Relaxed structures: Ba2TiSnO6

In Ba2TiSnO6, every Ba atom was replaced by Sr or Pb. Each began in the structure of Ba2TiSnO6, and the atoms and the lattice relaxed within its symmetry.

Pb2TiSnO6 (P4/mmm), held on the lattice of Ba2TiSnO6, relaxed in PBEsol (GPAW):
{"group": "P4/mmm", "cell": {"a": 4.06, "c": 8.086}, "sites": [["O", "2e", 0, 0.5, 0.5], ["O", "2f", 0, 0.5, 0], ["O", "2g", 0, 0, 0.2594], ["Pb", "2h", 0.5, 0.5, 0.2607], ["Sn", "1a", 0, 0, 0], ["Ti", "1b", 0, 0, 0.5]]}
